Ru3Al5 (Cmm2)

Ru3Al5 was built from Ag3Al5 (Cmm2) by replacing Ag by Ru.

The geometry is from r2SCAN (our DFT code, 500 eV cutoff) under symmetry constraints. Single-point runs followed with the hybrid HSE06 (our DFT code). Values from PBEsol (our DFT code) and the machine-learned potential PET-MAD-S 1.6 follow a separate relaxation.

Computing times, on virtual CPUs of a shared AMD EPYC server
Method | k-points | One run
r2SCAN (our DFT code) | 8×8×6 | 46 s on 1 CPU
PBEsol (our DFT code) | 8×8×6 | 30 s on 1 CPU
revTPSS (VASP) | 8×8×6 | not given
HSE06 (our DFT code) | 7×7×5 | 77 s on 2 CPUs
PET-MAD-S 1.6 | n/a | under 1 s on 1 CPU
PBEsol+DMFT (w2dynamics) | 8×8×6 | not given
One run is the wall time to compute the 8-atom cell from scratch, at fixed geometry with those k-points, plus any analysis of its bands, orbitals and charges, which differs between methods. DMFT's k-points and times are for primitive cells, which can have fewer atoms, and one run covers its bands and all the iterations of its loop.

The cell's proportions changed by 38% as it relaxed. To within 0.02 Å, the relaxed crystal has the higher symmetry P4mm. In a test of crystals so near a higher symmetry, about one in twenty had stopped over 1 meV per atom short of its minimum. HSE06 tends to make a metal's bands too wide and its moments too large, so a GGA is often nearer to measurement. The density of states is a broadened average over interpolated bands, and can be 20% or more from the value at the Fermi level itself.

Formation energy (eV/atom): r2SCAN gives −0.479, PBEsol gives −0.406, PET-MAD-S 1.6 gives −0.446
Volume per atom (Å³): r2SCAN gives 13.92, PBEsol gives 13.87, PET-MAD-S 1.6 gives 14.04
Density of states at E_F (states/eV per atom): r2SCAN gives 0.28, HSE06 gives 0.19, PBEsol gives 0.30
Highest phonon at Γ (cm⁻¹): PBEsol gives 402, PET-MAD-S 1.6 gives 405

It has no band gap in r2SCAN, and the states at the Fermi level are mainly Ru d. It has none in HSE06 either. Dynamical mean-field theory (PBEsol+DMFT in w2dynamics; U = 4.7 eV and J = 0.62 eV on Ru d) describes the paramagnet at 600 K. Such results depend on U and J. The paramagnet is a Fermi liquid. It has a mass enhancement of 1.1 and no large unscreened d moment.

At 0 K, PBEsol finds it unstable, with imaginary vibration at the zone centre (down to 36i cm⁻¹).

The crystal is orthorhombic (Cmm2). Its primitive cell in extended XYZ format, in Å:
8
Lattice="3.1098 -3.1094 0 3.1098 3.1094 0 0 0 5.7594" pbc="T T T"
Al 0 0 2.915
Al 3.11 0 0.252
Al 3.11 0 2.882
Al 1.555 1.555 4.472
Al 1.555 -1.555 4.472
Ru 0 0 5.676
Ru 1.555 1.555 1.66
Ru 1.555 -1.555 1.66